Relaxed structures: HfTiCo2Sb2

The amount of Sc in HfTiCo2Sb2 was varied, by putting it in place of one Ti atom in cells of 42 and 24 atoms. In each cell the atoms and the lattice relaxed.

Sc substituting for Ti in HfTiCo2Sb2 (R3m), 14.3% Sc, relaxed in PBEsol:
{"group": "R3", "cell": {"a": 11.081, "c": 20.538}, "sites": [["Co", "3a", 0, 0, 0.2691], ["Co", "3a", 0, 0, 0.7701], ["Co", "9b", 0.0473, 0.2382, 0.9359], ["Co", "9b", 0.0477, 0.2379, 0.4325], ["Co", "9b", 0.1367, 0.716, 0.2684], ["Co", "9b", 0.1433, 0.7142, 0.7656], ["Hf", "3a", 0, 0, 0.1421], ["Hf", "9b", 0.0473, 0.2376, 0.8095], ["Hf", "9b", 0.1426, 0.7148, 0.143], ["Sb", "3a", 0, 0, 0.3909], ["Sb", "3a", 0, 0, 0.8964], ["Sb", "9b", 0.0475, 0.2385, 0.0572], ["Sb", "9b", 0.048, 0.2391, 0.5616], ["Sb", "9b", 0.142, 0.7143, 0.3912], ["Sb", "9b", 0.1457, 0.7166, 0.8947], ["Sc", "3a", 0, 0, 0.6432], ["Ti", "9b", 0.049, 0.2383, 0.3099], ["Ti", "9b", 0.1416, 0.7134, 0.6431]]}

Sc substituting for Ti in HfTiCo2Sb2 (R3m), 25% Sc, relaxed in PBEsol:
{"group": "R3m", "cell": {"a": 8.394, "c": 20.562}, "sites": [["Co", "3a", 0, 0, 0.1266], ["Co", "3a", 0, 0, 0.6261], ["Co", "9b", 0, 0.5, 0.123], ["Co", "9b", 0.171, 0.3419, 0.959], ["Hf", "3a", 0, 0, 0.4997], ["Hf", "9b", 0.0005, 0.5003, 0.4999], ["Sb", "3a", 0, 0, 0.2519], ["Sb", "3a", 0, 0, 0.7477], ["Sb", "9b", 0.002, 0.501, 0.252], ["Sb", "9b", 0.1673, 0.3346, 0.0817], ["Sc", "3a", 0, 0, 0], ["Ti", "9b", 0.0009, 0.5004, 0.0003]]}
